Monoclinic Ba4Cd2BiAsSb2 from first principles

This crystal was derived from Ba2HgAsSb (P21/m) by replacing 50% of the As by Bi in an ordered pattern, then replacing Hg by Cd.

The geometry is from r2SCAN (our DFT code, 500 eV cutoff) under symmetry constraints. Single-point runs followed with r2SCAN+rVV10+SOC (our DFT code). Values from the hybrid HSE06 (our DFT code) and PBEsol (our DFT code) follow a separate relaxation.

Computing times, on virtual CPUs of a shared AMD EPYC server
Method | k-points | One run
r2SCAN (our DFT code) | 4×6×4 | 1.7 min on 2 CPUs
PBEsol (our DFT code) | 4×6×4 | 2.1 min on 1 CPU
MS0 (VASP) | 4×6×4 | not given
r2SCAN+rVV10+SOC (our DFT code) | 4×6×4 | 3.6 min on 6 CPUs
HSE06 (our DFT code) | 4×6×4 | 3.7 min on 8 CPUs
One run is the wall time to compute the 10-atom cell from scratch, at fixed geometry with those k-points, plus any analysis of its bands, orbitals and charges, which differs between methods.

The crystal is monoclinic (Pm). Its primitive cell in extended XYZ format, in Å:
10
Lattice="8.7211 0 0.2957 0 4.9432 0 -2.8858 0 8.5028" pbc="T T T"
Bi 4.66 3.707 6.377
As 0.628 1.236 2.187
Sb 4.82 3.707 2.037
Sb 0.45 1.236 6.833
Ba 1.783 3.707 4.136
Ba 6.372 1.236 4.528
Ba -1.498 3.707 8.459
Ba 6.795 1.236 0.299
Cd 1.906 3.707 7.554
Cd 3.261 1.236 1.583

Property | r2SCAN | HSE06 | PBEsol | r2SCAN+rVV10+SOC
Band gap (eV) | 0.59 | 0.79 | 0.29 | 0.40
Formation energy (eV/atom) | −1.010 | −0.962 | −0.831 | n/a
Volume per atom (Å³) | 37.08 | 36.98 | 35.23 | n/a
Harmonic-mean electron mass (m_e) | 0.416 | 0.393 | n/a | n/a
Harmonic-mean hole mass (m_e) | 0.36 | 0.34 | n/a | n/a
Highest TO phonon at Γ (cm⁻¹) | 162 | n/a | 164 | n/a

In r2SCAN the gap is indirect; the valence edge is mainly Sb p and Bi p.

At 0 K, r2SCAN finds no imaginary vibration at the zone centre.